Relaxed structures: TiPt6Sn

In TiPt6Sn, every Ti atom was replaced by Nb or Ta. Each began in the structure of TiPt6Sn, and the atoms and the lattice relaxed within its symmetry.

TiPt6Sn (P4/mmm), relaxed in PBEsol (our DFT code):
{"group": "P4/mmm", "cell": {"a": 3.946, "c": 7.942}, "sites": [["Pt", "1c", 0.5, 0.5, 0], ["Pt", "1d", 0.5, 0.5, 0.5], ["Pt", "4i", 0, 0.5, 0.2377], ["Sn", "1b", 0, 0, 0.5], ["Ti", "1a", 0, 0, 0]]}

TiPt6Sn (P4/mmm), relaxed in optB88-vdW (VASP):
{"group": "P4/mmm", "cell": {"a": 4.003, "c": 8.072}, "sites": [["Pt", "1c", 0.5, 0.5, 0], ["Pt", "1d", 0.5, 0.5, 0.5], ["Pt", "4i", 0, 0.5, 0.2364], ["Sn", "1b", 0, 0, 0.5], ["Ti", "1a", 0, 0, 0]]}

TiPt6Sn (P4/mmm), relaxed in TM (VASP):
{"group": "P4/mmm", "cell": {"a": 3.952, "c": 7.937}, "sites": [["Pt", "1c", 0.5, 0.5, 0], ["Pt", "1d", 0.5, 0.5, 0.5], ["Pt", "4i", 0, 0.5, 0.2388], ["Sn", "1b", 0, 0, 0.5], ["Ti", "1a", 0, 0, 0]]}

TiPt6Sn (P4/mmm), relaxed in HSE06 (our DFT code):
{"group": "P4/mmm", "cell": {"a": 3.957, "c": 7.947}, "sites": [["Pt", "1c", 0.5, 0.5, 0], ["Pt", "1d", 0.5, 0.5, 0.5], ["Pt", "4i", 0, 0.5, 0.238], ["Sn", "1b", 0, 0, 0.5], ["Ti", "1a", 0, 0, 0]]}

TiPt6Sn (P4/mmm), relaxed in HSE12s+SOC (our DFT code):
{"group": "P4/mmm", "cell": {"a": 3.949, "c": 7.92}, "sites": [["Pt", "1c", 0.5, 0.5, 0], ["Pt", "1d", 0.5, 0.5, 0.5], ["Pt", "4i", 0, 0.5, 0.2384], ["Sn", "1b", 0, 0, 0.5], ["Ti", "1a", 0, 0, 0]]}

TiPt6Sn (P4/mmm), relaxed in vdW-DF (SIESTA):
{"group": "P4/mmm", "cell": {"a": 4.065, "c": 8.194}, "sites": [["Pt", "1c", 0.5, 0.5, 0], ["Pt", "1d", 0.5, 0.5, 0.5], ["Pt", "4i", 0, 0.5, 0.2338], ["Sn", "1b", 0, 0, 0.5], ["Ti", "1a", 0, 0, 0]]}

NbPt6Sn (P4/mmm), relaxed in PBEsol (our DFT code):
{"group": "P4/mmm", "cell": {"a": 3.971, "c": 8.011}, "sites": [["Nb", "1a", 0, 0, 0], ["Pt", "1c", 0.5, 0.5, 0], ["Pt", "1d", 0.5, 0.5, 0.5], ["Pt", "4i", 0, 0.5, 0.2386], ["Sn", "1b", 0, 0, 0.5]]}

NbPt6Sn (P4/mmm), relaxed in optB88-vdW (VASP):
{"group": "P4/mmm", "cell": {"a": 4.027, "c": 8.144}, "sites": [["Nb", "1a", 0, 0, 0], ["Pt", "1c", 0.5, 0.5, 0], ["Pt", "1d", 0.5, 0.5, 0.5], ["Pt", "4i", 0, 0.5, 0.2369], ["Sn", "1b", 0, 0, 0.5]]}

NbPt6Sn (P4/mmm), relaxed in TM (VASP):
{"group": "P4/mmm", "cell": {"a": 3.975, "c": 8.002}, "sites": [["Nb", "1a", 0, 0, 0], ["Pt", "1c", 0.5, 0.5, 0], ["Pt", "1d", 0.5, 0.5, 0.5], ["Pt", "4i", 0, 0.5, 0.2396], ["Sn", "1b", 0, 0, 0.5]]}

NbPt6Sn (P4/mmm), relaxed in HSE06 (our DFT code):
{"group": "P4/mmm", "cell": {"a": 3.982, "c": 8.013}, "sites": [["Nb", "1a", 0, 0, 0], ["Pt", "1c", 0.5, 0.5, 0], ["Pt", "1d", 0.5, 0.5, 0.5], ["Pt", "4i", 0, 0.5, 0.2379], ["Sn", "1b", 0, 0, 0.5]]}

NbPt6Sn (P4/mmm), relaxed in vdW-DF (SIESTA):
{"group": "P4/mmm", "cell": {"a": 4.084, "c": 8.28}, "sites": [["Nb", "1a", 0, 0, 0], ["Pt", "1c", 0.5, 0.5, 0], ["Pt", "1d", 0.5, 0.5, 0.5], ["Pt", "4i", 0, 0.5, 0.2339], ["Sn", "1b", 0, 0, 0.5]]}

TaPt6Sn (P4/mmm), relaxed in HSE12s+SOC (our DFT code):
{"group": "P4/mmm", "cell": {"a": 3.977, "c": 7.986}, "sites": [["Pt", "1c", 0.5, 0.5, 0], ["Pt", "1d", 0.5, 0.5, 0.5], ["Pt", "4i", 0, 0.5, 0.2377], ["Sn", "1b", 0, 0, 0.5], ["Ta", "1a", 0, 0, 0]]}

TaPt6Sn (P4/mmm), relaxed in vdW-DF (SIESTA):
{"group": "P4/mmm", "cell": {"a": 4.085, "c": 8.268}, "sites": [["Pt", "1c", 0.5, 0.5, 0], ["Pt", "1d", 0.5, 0.5, 0.5], ["Pt", "4i", 0, 0.5, 0.2326], ["Sn", "1b", 0, 0, 0.5], ["Ta", "1a", 0, 0, 0]]}
